Relaxed structures: RbInI4O12

Biaxial strain was applied to RbInI4O12 in the (001) plane. Positive strain is tensile. The atoms and the rest of the lattice relaxed, so that the only stress is the imposed one.

RbInI4O12 (C2), relaxed in r2SCAN (VASP):
{"group": "C2", "cell": {"a": 13.204, "b": 5.555, "c": 9.01, "beta": 110.36}, "sites": [["I", "4c", 0.1451, 0.5331, 0.3592], ["I", "4c", 0.1741, 0.3459, 0.833], ["In", "2b", 0, 0.0428, 0.5], ["O", "4c", 0.0236, 0.4983, 0.1922], ["O", "4c", 0.0975, 0.0698, 0.7449], ["O", "4c", 0.116, 0.3201, 0.497], ["O", "4c", 0.117, 0.8042, 0.4527], ["O", "4c", 0.1959, 0.7828, 0.1864], ["O", "4c", 0.2018, 0.2532, 0.0332], ["Rb", "2a", 0, 0.9832, 0]]}

RbInI4O12 (C2), -0.5% biaxial strain in the (001) plane, relaxed in r2SCAN (VASP):
{"group": "C2", "cell": {"a": 13.14, "b": 5.526, "c": 9.031, "beta": 110.19}, "sites": [["I", "4c", 0.1461, 0.5317, 0.3586], ["I", "4c", 0.1736, 0.3476, 0.832], ["In", "2b", 0, 0.0417, 0.5], ["O", "4c", 0.024, 0.4963, 0.1926], ["O", "4c", 0.0978, 0.0691, 0.7444], ["O", "4c", 0.1167, 0.319, 0.4968], ["O", "4c", 0.1177, 0.8037, 0.4523], ["O", "4c", 0.1956, 0.7853, 0.1875], ["O", "4c", 0.2013, 0.2553, 0.0317], ["Rb", "2a", 0, 0.9834, 0]]}

RbInI4O12 (C2), -0.5% biaxial strain in the (001) plane, relaxed in PBEsol (VASP):
{"group": "C2", "cell": {"a": 13.072, "b": 5.511, "c": 9.073, "beta": 110.96}, "sites": [["I", "4c", 0.1472, 0.5423, 0.3657], ["I", "4c", 0.1765, 0.3374, 0.8353], ["In", "2b", 0, 0.0545, 0.5], ["O", "4c", 0.0195, 0.4988, 0.2034], ["O", "4c", 0.0957, 0.0597, 0.7447], ["O", "4c", 0.1198, 0.3395, 0.5144], ["O", "4c", 0.1239, 0.8283, 0.4539], ["O", "4c", 0.1905, 0.7615, 0.1802], ["O", "4c", 0.2039, 0.2336, 0.0345], ["Rb", "2a", 0, 0.9847, 0]]}

RbInI4O12 (C2), +0.5% biaxial strain in the (001) plane, relaxed in r2SCAN (VASP):
{"group": "C2", "cell": {"a": 13.272, "b": 5.582, "c": 8.993, "beta": 110.54}, "sites": [["I", "4c", 0.144, 0.5346, 0.3598], ["I", "4c", 0.1746, 0.3441, 0.834], ["In", "2b", 0, 0.0439, 0.5], ["O", "4c", 0.0232, 0.5001, 0.1918], ["O", "4c", 0.0973, 0.0704, 0.7453], ["O", "4c", 0.1152, 0.3218, 0.4974], ["O", "4c", 0.1163, 0.8054, 0.4528], ["O", "4c", 0.1962, 0.78, 0.1853], ["O", "4c", 0.2023, 0.2508, 0.0346], ["Rb", "2a", 0, 0.9829, 0]]}

RbInI4O12 (C2), +0.5% biaxial strain in the (001) plane, relaxed in PBEsol (VASP):
{"group": "C2", "cell": {"a": 13.204, "b": 5.566, "c": 9.033, "beta": 111.21}, "sites": [["I", "4c", 0.1453, 0.5449, 0.3669], ["I", "4c", 0.1771, 0.3347, 0.837], ["In", "2b", 0, 0.0559, 0.5], ["O", "4c", 0.0188, 0.5042, 0.2026], ["O", "4c", 0.0948, 0.062, 0.7457], ["O", "4c", 0.1185, 0.3404, 0.5143], ["O", "4c", 0.1229, 0.8284, 0.4557], ["O", "4c", 0.1919, 0.7577, 0.1794], ["O", "4c", 0.2047, 0.23, 0.037], ["Rb", "2a", 0, 0.9805, 0]]}

RbInI4O12 (C2), +1% biaxial strain in the (001) plane, relaxed in r2SCAN (VASP):
{"group": "C2", "cell": {"a": 13.338, "b": 5.609, "c": 8.972, "beta": 110.7}, "sites": [["I", "4c", 0.143, 0.536, 0.3603], ["I", "4c", 0.1751, 0.3426, 0.8351], ["In", "2b", 0, 0.045, 0.5], ["O", "4c", 0.0228, 0.5019, 0.1913], ["O", "4c", 0.097, 0.0712, 0.7458], ["O", "4c", 0.1145, 0.3231, 0.4975], ["O", "4c", 0.1155, 0.806, 0.453], ["O", "4c", 0.1966, 0.7776, 0.1844], ["O", "4c", 0.2027, 0.2488, 0.0361], ["Rb", "2a", 0, 0.9821, 0]]}

RbInI4O12 (C2), +1% biaxial strain in the (001) plane, relaxed in PBEsol (VASP):
{"group": "C2", "cell": {"a": 13.269, "b": 5.594, "c": 9.016, "beta": 111.32}, "sites": [["I", "4c", 0.1444, 0.5462, 0.3675], ["I", "4c", 0.1774, 0.3334, 0.8378], ["In", "2b", 0, 0.0568, 0.5], ["O", "4c", 0.0186, 0.5065, 0.2023], ["O", "4c", 0.0944, 0.0632, 0.7461], ["O", "4c", 0.1178, 0.341, 0.5142], ["O", "4c", 0.1223, 0.8285, 0.4565], ["O", "4c", 0.1925, 0.7561, 0.1792], ["O", "4c", 0.2051, 0.2282, 0.0382], ["Rb", "2a", 0, 0.9781, 0]]}

RbInI4O12 (C2), +1% biaxial strain in the (001) plane, other dimensions held, relaxed in r2SCAN (VASP):
{"group": "C2", "cell": {"a": 13.338, "b": 5.609, "c": 9.023, "beta": 110.56}, "sites": [["I", "4c", 0.143, 0.5371, 0.3611], ["I", "4c", 0.175, 0.3414, 0.8346], ["In", "2b", 0, 0.0467, 0.5], ["O", "4c", 0.0231, 0.5021, 0.1932], ["O", "4c", 0.0968, 0.0711, 0.7445], ["O", "4c", 0.1145, 0.3248, 0.498], ["O", "4c", 0.1153, 0.8078, 0.4525], ["O", "4c", 0.1967, 0.7766, 0.1849], ["O", "4c", 0.202, 0.2463, 0.034], ["Rb", "2a", 0, 0.9798, 0]]}

RbInI4O12 (C2), +1% biaxial strain in the (001) plane, other dimensions held, relaxed in PBEsol (VASP):
{"group": "C2", "cell": {"a": 13.269, "b": 5.594, "c": 9.066, "beta": 111.29}, "sites": [["I", "4c", 0.1443, 0.5475, 0.3685], ["I", "4c", 0.1775, 0.332, 0.8375], ["In", "2b", 0, 0.0585, 0.5], ["O", "4c", 0.0186, 0.5075, 0.2043], ["O", "4c", 0.0941, 0.0631, 0.745], ["O", "4c", 0.1178, 0.343, 0.5147], ["O", "4c", 0.1223, 0.8305, 0.4564], ["O", "4c", 0.1926, 0.7546, 0.1797], ["O", "4c", 0.2047, 0.2254, 0.0363], ["Rb", "2a", 0, 0.9756, 0]]}
